Relaxed structures: WMoO6

In WMoO6, one W atom in 4 was replaced by V or Nb. All runs used one cell of 32 atoms, in which the atoms and the lattice relaxed.

V substituting for W in WMoO6 (P4mm), 1 in 4, spin-polarized, relaxed in PBEsol (Quantum ESPRESSO):
{"group": "I4mm", "cell": {"a": 10.533, "c": 7.993}, "sites": [["Mo", "8c", 0.2457, 0.2457, 0.2888], ["O", "2a", 0, 0, 0.0068], ["O", "2a", 0, 0, 0.5002], ["O", "4b", 0, 0.5, 0.4897], ["O", "8c", 0.1237, 0.1237, 0.2492], ["O", "8c", 0.1262, 0.1262, 0.7571], ["O", "8c", 0.2466, 0.2466, 0.5033], ["O", "16e", 0.125, 0.3745, 0.2469], ["V", "2a", 0, 0, 0.2088], ["W", "2a", 0, 0, 0.717], ["W", "4b", 0, 0.5, 0.2095]]}

Nb substituting for W in WMoO6 (P4mm), 1 in 4, relaxed in PBEsol (Quantum ESPRESSO):
{"group": "I4mm", "cell": {"a": 10.637, "c": 7.975}, "sites": [["Mo", "8c", 0.2495, 0.2495, 0.2887], ["Nb", "2a", 0, 0, 0.2096], ["O", "2a", 0, 0, 0.4954], ["O", "2a", 0, 0, 0.986], ["O", "4b", 0, 0.5, 0.496], ["O", "8c", 0.1258, 0.1258, 0.7468], ["O", "8c", 0.129, 0.129, 0.2499], ["O", "8c", 0.249, 0.249, 0.0035], ["O", "16e", 0.1241, 0.3744, 0.7515], ["W", "2a", 0, 0, 0.7159], ["W", "4b", 0, 0.5, 0.2168]]}
